Relaxed structures: Sn

Films of Sn with (111) faces were cut to different thicknesses. Hydrogen caps every broken bond. The in-plane lattice was held at the bulk's, and all atoms relaxed.

The (111) surface of Sn (Fd-3m), 3.8 Å film, hydrogen-capped, relaxed in PBEsol (GPAW):
4
Lattice="4.6122 0 0 -2.3061 3.9943 0 0 0 17.4435" pbc="T T F"
H 2.306 1.331 6.579
Sn 2.306 1.331 8.305
Sn 0 0 9.138
H 0 0 10.865
